Monoclinic Al8P5As3 from first principles

The starting structure is that of AlP (P6_3mc), with 3/8 of the P replaced by As in one ordered arrangement.

Method
r2SCAN: meta-GGA DFT (our DFT code), gave the structure
PBEsol: plane-wave DFT (our DFT code), relaxed for itself
PET-OMat-S: machine-learned potential, relaxed for itself

Computing times, on virtual CPUs of a shared AMD EPYC server
Method | k-points | One run
r2SCAN (our DFT code) | 4×4×4 | 88 s on 1 CPU
r2SCAN (VASP) | 4×4×4 | not given
PBEsol (our DFT code) | 4×4×4 | 55 s on 1 CPU
r2SCAN+rVV10 (VASP) | 4×4×4 | not given
TASK (VASP) | 4×4×4 | not given
HSE06 (our DFT code) | 2×2×2 | 64 s on 1 CPU
PET-OMat-S | n/a | under 1 s on 1 CPU
One run is the wall time to compute the 16-atom cell from scratch, at fixed geometry with those k-points, plus any analysis of its bands, orbitals and charges, which differs between methods. Semilocal runs correct the energies, forces and stresses of HSE06 (our DFT code) for a coarse k-mesh, and a single run's time leaves them out.

The formation energy's elemental references include orthorhombic P. The hardness isn't simulated, but is estimated as 0.151 times the shear modulus, by Teter's empirical rule. In tests on known covalent crystals, that was typically within 20% of the measured hardness, and at times 50% off. It leaves out the hardening of real samples by alloying, dopants and other defects.

Structure
Monoclinic, Cm (No. 8), with a = 12.878 Å, b = 7.835 Å, c = 6.786 Å, β = 90.0°
Al 4b (0.4962, 0.245, 0.837), 2a (0.2511, 0, 0.660), 2a (0.0037, 0, 0.325), 4b (0.2526, 0.251, 0.173), 2a (0.7478, 0, 0.659), 2a (0.5008, 0, 0.335)
P 2a (0.4365, 0, 0.665), 2a (0.1893, 0, 0.331), 4b (0.4382, 0.249, 0.170), 2a (0.6867, 0, 0.331)
As 4b (0.1865, 0.250, 0.835), 2a (0.9373, 0, 0.663)

Stability
At 0 K, PBEsol finds no imaginary vibration at the zone centre.

Properties
Property | r2SCAN | PBEsol | PET-OMat-S
Formation energy (eV/atom) | −0.695 | −0.518 | −0.565
Bulk modulus (GPa) | n/a | 81 | 76
Vickers hardness estimate (GPa) | n/a | 6.3 | 6.7
Shear modulus (GPa) | n/a | 42 | 44